Relaxed structures: Sc2GaN3

In Sc2GaN3, one Ga atom in 5 was replaced by Zn, Zr or Cd. All runs used one cell of 30 atoms, in which the atoms and the lattice relaxed.

Sc2GaN3 (I4/mmm), relaxed in MS2 (VASP):
{"group": "I4/mmm", "cell": {"a": 3.146, "c": 13.206}, "sites": [["Ga", "2b", 0, 0, 0.5], ["N", "2a", 0, 0, 0], ["N", "4e", 0, 0, 0.3362], ["Sc", "4e", 0, 0, 0.1631]]}

Zn substituting for Ga in Sc2GaN3 (I4/mmm), 1 in 5, relaxed in PBEsol (VASP):
{"group": "I4/m", "cell": {"a": 6.983, "c": 13.232}, "sites": [["Ga", "8h", 0.0997, 0.2995, 0], ["N", "2a", 0, 0, 0], ["N", "4e", 0, 0, 0.3336], ["N", "8h", 0.1088, 0.3136, 0.5], ["N", "16i", 0.1013, 0.3001, 0.1655], ["Sc", "4e", 0, 0, 0.1636], ["Sc", "16i", 0.0997, 0.2992, 0.3373], ["Zn", "2b", 0, 0, 0.5]]}

Zr substituting for Ga in Sc2GaN3 (I4/mmm), 1 in 5, relaxed in PBEsol (VASP):
{"group": "I4/m", "cell": {"a": 7.02, "c": 13.208}, "sites": [["Ga", "8h", 0.0863, 0.3015, 0.5], ["N", "2b", 0, 0, 0.5], ["N", "4e", 0, 0, 0.1652], ["N", "8h", 0.0965, 0.3036, 0], ["N", "16i", 0.0998, 0.2995, 0.336], ["Sc", "4e", 0, 0, 0.3365], ["Sc", "16i", 0.1011, 0.3019, 0.1664], ["Zr", "2a", 0, 0, 0]]}

Cd substituting for Ga in Sc2GaN3 (I4/mmm), 1 in 5, relaxed in PBEsol (VASP):
30
Lattice="-6.2675 3.1334 0 -3.1347 -6.2688 0 4.7011 1.5677 6.683" pbc="T T T"
Ga -4.751 -4.672 -0.001
N -3.321 -3.217 -0.001
N -9.22 -3.065 -0.001
N -6.271 -3.133 -0.001
Ga -7.81 -1.592 -0.001
Ga -4.737 -1.607 -0.001
Cd -1.575 -1.566 -0.001
N -6.197 -0.183 -0.001
N -3.212 0.189 -0.001
Ga -4.685 1.6 -0.001
N -1.573 -4.686 2.222
Sc -6.275 -3.135 2.196
Sc -3.144 -3.137 2.192
N -4.691 -1.569 2.22
Sc -6.272 -0.004 2.191
Sc -3.142 0.003 2.191
Sc -0.003 0.002 2.191
N -4.722 1.567 2.224
N -1.574 1.551 2.223
N -1.574 -1.567 2.305
N -3.14 3.134 4.377
N -3.156 -3.134 4.458
N -0.007 -3.15 4.459
Sc -4.704 -1.565 4.491
Sc -1.574 -1.567 4.486
Sc 1.558 -1.569 4.49
N -3.139 0.015 4.46
N 0.01 -0.001 4.462
Sc -1.571 1.564 4.49
Sc 1.559 1.571 4.49
